Relaxed structures: SrNiCu2

Films of SrNiCu2 with (11-20) faces were cut to different thicknesses. Each has the bulk's composition, and bare surfaces. The in-plane lattice was held at the bulk's, and all atoms relaxed.

SrNiCu2 (R3m), relaxed in AM05 (SIESTA):
{"group": "R3m", "cell": {"a": 4.107, "c": 15.249}, "sites": [["Cu", "3a", 0, 0, 0.1886], ["Cu", "3a", 0, 0, 0.4971], ["Ni", "3a", 0, 0, 0.8119], ["Sr", "3a", 0, 0, 0.9998]]}

The (11-20) surface of SrNiCu2 (R3m), 4.1 Å film, relaxed in r2SCAN (our DFT code):
8
Lattice="7.0201 -0.0231 0 -2.1314 5.2574 0 0 0 15.0557" pbc="T T F"
Cu 5.951 2.516 6.454
Sr 2.517 2.655 6.456
Cu 0.333 4.623 6.495
Ni 4.515 0.636 6.676
Ni -0.06 3.276 8.379
Sr 0.073 0.038 8.6
Cu 4.909 1.982 8.561
Cu 1.375 5.157 8.602

The (11-20) surface of SrNiCu2 (R3m), 4.1 Å film, relaxed in PBEsol (our DFT code):
8
Lattice="6.9498 0.0103 0 -2.0852 5.1982 0 0 0 15.0557" pbc="T T F"
Cu 5.902 2.527 6.452
Sr 2.503 2.64 6.497
Cu 0.341 4.59 6.496
Ni 4.488 0.638 6.674
Ni -0.03 3.232 8.382
Sr 0.07 0.035 8.558
Cu 4.858 1.996 8.559
Cu 1.384 5.121 8.603

The (11-20) surface of SrNiCu2 (R3m), 4.1 Å film, relaxed in AM05 (SIESTA):
8
Lattice="6.9518 -0.0038 0 -2.0963 5.2025 0 0 0 15.0557" pbc="T T F"
Cu 5.892 2.501 6.435
Sr 2.507 2.638 6.522
Cu 0.332 4.601 6.476
Ni 4.484 0.628 6.705
Ni -0.04 3.232 8.351
Sr 0.079 0.039 8.534
Cu 4.856 1.998 8.579
Cu 1.368 5.104 8.621

The (11-20) surface of SrNiCu2 (R3m), 6.2 Å film, relaxed in r2SCAN (our DFT code):
12
Lattice="7.0201 -0.0231 0 -2.1314 5.2574 0 0 0 17.1115" pbc="T T F"
Sr 2.512 2.637 6.314
Cu -1.038 2.568 6.542
Cu 0.352 4.573 6.541
Ni 4.505 0.667 6.575
Sr 0.002 0.034 8.556
Cu 4.822 1.995 8.556
Ni -0.027 3.261 8.556
Cu 1.431 5.177 8.556
Ni 4.505 0.667 10.537
Cu -1.038 2.568 10.57
Cu 0.352 4.573 10.571
Sr 2.512 2.637 10.797

The (11-20) surface of SrNiCu2 (R3m), 6.2 Å film, relaxed in PBEsol (our DFT code):
12
Lattice="6.9498 0.0103 0 -2.0852 5.1982 0 0 0 17.1115" pbc="T T F"
Sr 2.497 2.625 6.373
Cu -1.011 2.537 6.542
Cu 0.353 4.546 6.543
Ni 4.475 0.668 6.577
Sr 0.002 0.029 8.556
Cu 4.783 2.006 8.556
Ni 0.005 3.219 8.556
Cu 1.43 5.148 8.556
Ni 4.475 0.668 10.535
Cu -1.011 2.537 10.57
Cu 0.353 4.546 10.568
Sr 2.497 2.625 10.738

The (11-20) surface of SrNiCu2 (R3m), 6.2 Å film, relaxed in AM05 (SIESTA):
12
Lattice="6.9518 -0.0038 0 -2.0963 5.2025 0 0 0 17.1115" pbc="T T F"
Sr 2.495 2.622 6.432
Cu -1.009 2.528 6.54
Cu 0.333 4.558 6.528
Ni 4.475 0.652 6.592
Sr 0.007 0.022 8.556
Cu 4.79 2 8.556
Ni 0.018 3.204 8.556
Cu 1.389 5.17 8.556
Ni 4.475 0.652 10.519
Cu -1.009 2.528 10.571
Cu 0.333 4.558 10.583
Sr 2.495 2.622 10.68

The (11-20) surface of SrNiCu2 (R3m), 8.2 Å film, relaxed in r2SCAN (our DFT code):
16
Lattice="7.0201 -0.0231 0 -2.1314 5.2574 0 0 0 19.1672" pbc="T T F"
Sr 2.514 2.637 6.271
Cu 5.969 2.547 6.537
Cu 0.364 4.59 6.548
Ni 4.502 0.667 6.601
Sr 0.004 0.023 8.45
Ni -0.032 3.281 8.525
Cu 4.852 1.965 8.572
Cu 1.44 5.172 8.593
Ni 4.543 0.641 10.642
Cu -1.004 2.555 10.574
Cu 0.276 4.605 10.595
Sr 2.448 2.64 10.717
Cu 4.94 1.95 12.619
Ni -0.074 3.307 12.566
Cu 1.394 5.187 12.63
Sr 0.07 0.02 12.897

The (11-20) surface of SrNiCu2 (R3m), 8.2 Å film, relaxed in PBEsol (our DFT code):
16
Lattice="6.9498 0.0103 0 -2.0852 5.1982 0 0 0 19.1672" pbc="T T F"
Sr 2.498 2.624 6.348
Cu 5.924 2.553 6.541
Ni 4.478 0.665 6.604
Cu 0.362 4.563 6.555
Sr 0.004 0.019 8.467
Ni -0.003 3.239 8.53
Cu 4.808 1.979 8.573
Cu 1.445 5.138 8.593
Ni 4.515 0.645 10.637
Cu -0.987 2.534 10.574
Cu 0.29 4.573 10.594
Sr 2.436 2.623 10.7
Cu 4.88 1.969 12.613
Ni -0.04 3.259 12.563
Cu 1.406 5.147 12.626
Sr 0.066 0.02 12.819

The (11-20) surface of SrNiCu2 (R3m), 8.2 Å film, relaxed in AM05 (SIESTA):
16
Lattice="6.9518 -0.0038 0 -2.0963 5.2025 0 0 0 19.1672" pbc="T T F"
Sr 2.492 2.617 6.426
Cu 5.916 2.535 6.541
Cu 0.342 4.577 6.55
Ni 4.483 0.648 6.623
Sr 0.006 0.018 8.488
Ni 0.01 3.225 8.523
Cu 4.802 1.978 8.578
Cu 1.429 5.144 8.599
Ni 4.534 0.622 10.644
Cu -0.998 2.545 10.569
Cu 0.278 4.581 10.589
Sr 2.433 2.617 10.679
Ni -0.041 3.251 12.544
Cu 4.866 1.974 12.618
Cu 1.392 5.138 12.626
Sr 0.064 0.018 12.741

The (11-20) surface of SrNiCu2 (R3m), 10.3 Å film, relaxed in r2SCAN (our DFT code):
20
Lattice="7.0201 -0.0231 0 -2.1314 5.2574 0 0 0 21.2229" pbc="T T F"
Sr 2.513 2.621 6.26
Cu -1.046 2.579 6.53
Cu 0.377 4.575 6.542
Ni 4.509 0.668 6.595
Sr -0.001 0.016 8.422
Ni -0.033 3.281 8.537
Cu 4.871 1.973 8.569
Cu 1.412 5.204 8.586
Ni 4.539 0.664 10.611
Cu -1.005 2.564 10.611
Sr 2.44 2.627 10.611
Cu 0.306 4.573 10.611
Cu 1.412 5.204 12.637
Cu 4.871 1.973 12.654
Ni -0.033 3.281 12.686
Sr -0.001 0.016 12.801
Ni 4.509 0.668 14.628
Cu -1.046 2.579 14.693
Cu 0.377 4.575 14.681
Sr 2.513 2.621 14.963

The (11-20) surface of SrNiCu2 (R3m), 10.3 Å film, relaxed in PBEsol (our DFT code):
20
Lattice="6.9498 0.0103 0 -2.0852 5.1982 0 0 0 21.2229" pbc="T T F"
Sr 2.496 2.613 6.353
Cu -1.022 2.55 6.538
Ni 4.482 0.667 6.604
Cu 0.371 4.552 6.551
Sr 0.001 0.013 8.454
Ni -0.002 3.238 8.543
Cu 4.827 1.985 8.575
Cu 1.418 5.167 8.59
Ni 4.508 0.667 10.611
Cu -0.982 2.537 10.611
Sr 2.429 2.611 10.611
Cu 0.318 4.541 10.611
Cu 4.827 1.985 12.648
Cu 1.418 5.167 12.633
Ni -0.002 3.238 12.68
Sr 0.001 0.013 12.769
Ni 4.482 0.667 14.619
Cu -1.022 2.55 14.685
Cu 0.371 4.552 14.672
Sr 2.496 2.613 14.87

The (11-20) surface of SrNiCu2 (R3m), 10.3 Å film, relaxed in AM05 (SIESTA):
20
Lattice="6.9518 -0.0038 0 -2.0963 5.2025 0 0 0 21.2229" pbc="T T F"
Sr 2.491 2.608 6.446
Cu 5.921 2.539 6.543
Cu 0.35 4.565 6.548
Ni 4.486 0.647 6.63
Sr 0.004 0.012 8.49
Ni 0.01 3.223 8.536
Cu 4.822 1.984 8.583
Cu 1.395 5.176 8.599
Ni 4.525 0.642 10.611
Cu -0.981 2.539 10.611
Sr 2.427 2.613 10.611
Cu 0.294 4.55 10.611
Cu 4.822 1.984 12.64
Cu 1.395 5.176 12.624
Sr 0.004 0.012 12.733
Ni 0.01 3.223 12.687
Ni 4.486 0.647 14.593
Cu 5.921 2.539 14.68
Cu 0.35 4.565 14.675
Sr 2.491 2.608 14.777
